Tetragonal ScZrCu2 from first principles

ScZrCu2 was derived from HfZrAg2 (P4mm) by replacing Ag by Cu, then replacing Hf by Sc.

Structure relaxed by r2SCAN in our DFT code. Relaxed separately: the hybrid HSE06 (our DFT code), PBEsol (our DFT code) and the machine-learned potential MACE-MPA-0.

Computing times, on virtual CPUs of a shared AMD EPYC server
Method | k-points | One run
r2SCAN (our DFT code) | 12×12×6 | 52 s on 1 CPU
PBEsol (our DFT code) | 12×12×6 | 34 s on 1 CPU
r2SCAN+SOC (our DFT code) | 12×12×6 | 1.8 min on 1 CPU
MS-B86bl (VASP) | 12×12×6 | not given
HSE06 (our DFT code) | 10×10×5 | 84 s on 4 CPUs
MACE-MPA-0 | n/a | under 1 s on 1 CPU
One run is the wall time to compute the 4-atom cell from scratch, at fixed geometry with those k-points, plus any analysis of its bands, orbitals and charges, which differs between methods.

The Fermi velocity is from interpolated bands, which at times puts it 10 to 20% too low. HSE06 tends to make a metal's bands too wide and its moments too large, so a GGA is often nearer to measurement. The density of states is a broadened average over interpolated bands, and can be 20% or more from the value at the Fermi level itself.

Property | r2SCAN | HSE06 | PBEsol | MACE-MPA-0
Formation energy (eV/atom) | −0.117 | −0.123 | −0.125 | −0.154
Volume per atom (Å³) | 17.21 | 17.55 | 16.72 | 17.39
Bulk modulus (GPa) | n/a | 96 | 105 | 92
Density of states at E_F (states/eV per atom) | 0.87 | 0.74 | 0.87 | n/a
Shear modulus (GPa) | n/a | 42 | 46 | 40
Debye temperature from elasticity (K) | n/a | 332 | 345 | 326
Highest phonon at Γ (cm⁻¹) | 229 | 232 | 232 | 194
Mean Fermi velocity (10⁵ m/s) | 2.8 | 3.3 | 2.8 | n/a

It has no band gap in r2SCAN, and the states at the Fermi level are mainly Zr d and Sc d. It has none in HSE06 either.

At 0 K, r2SCAN finds no imaginary vibration at the zone centre.

The crystal is tetragonal (P4mm). Its primitive cell in POSCAR format:
ScZrCu2
1.0
3.272 0 0
0 3.272 0
0 0 6.4314
Zr Cu Sc
1 2 1
Direct
0.5 0.5 0.3062
0 0 0.5527
0.5 0.5 0.7372
0 0 0.9784